Relaxed structures: In2Ga2S3Te

Sheets with different numbers of (100) layers were taken from layered In2Ga2S3Te, stacked as in the bulk. Indices refer to the conventional cell of the ordered crystal (Cm). Each sheet stands free in vacuum, and its atoms and in-plane lattice relaxed.

A sheet of In2Ga2S3Te (Cm), 1 layer, relaxed in PBE+D3(BJ) (VASP):
16
Lattice="13.2545 0 0 0 3.863 0 0 0 18.5471" pbc="T T F"
Te 12.116 1.931 6.483
S 2.243 0 6.748
S 8.775 0 6.823
S 5.65 1.931 6.776
Ga 0.134 0 7.78
Ga 6.642 0 7.796
Ga 9.793 1.931 7.852
In 3.379 1.931 7.967
Ga 9.819 1.931 10.304
In 6.669 0 10.419
In 13.201 0 10.389
In 3.386 1.931 10.764
S 10.819 0 11.266
S 7.859 1.931 11.549
S 4.598 0 11.865
Te 0.953 1.931 12.174

A sheet of In2Ga2S3Te (Cm), 2 layers, relaxed in PBE+D3(BJ) (VASP):
32
Lattice="13.2759 0 0 0 3.8594 0 0 0 26.8903" pbc="T T F"
Te 12.079 1.93 6.437
S 2.229 0 6.719
S 5.686 1.93 6.802
S 8.789 0 6.903
Ga 0.097 0 7.709
Ga 6.649 0 7.857
In 3.384 1.93 7.93
Ga 9.819 1.93 7.918
In 13.177 0 10.306
Ga 9.84 1.93 10.382
In 6.681 0 10.486
In 3.42 1.93 10.717
S 10.849 0 11.339
S 7.872 1.93 11.619
S 4.577 0 11.878
Te 0.963 1.93 12.043
Te 12.787 0 14.896
S 6.347 0 15.082
S 2.915 1.93 15.082
S 9.473 1.93 15.136
Ga 7.34 1.93 16.1
Ga 10.447 0 16.209
Ga 0.819 1.93 16.16
In 4.078 0 16.276
Ga 10.489 0 18.656
In 7.359 1.93 18.73
In 0.633 1.93 18.761
In 4.067 0 19.075
S 11.51 1.93 19.6
S 8.527 0 19.892
S 5.284 1.93 20.17
Te 1.656 0 20.533
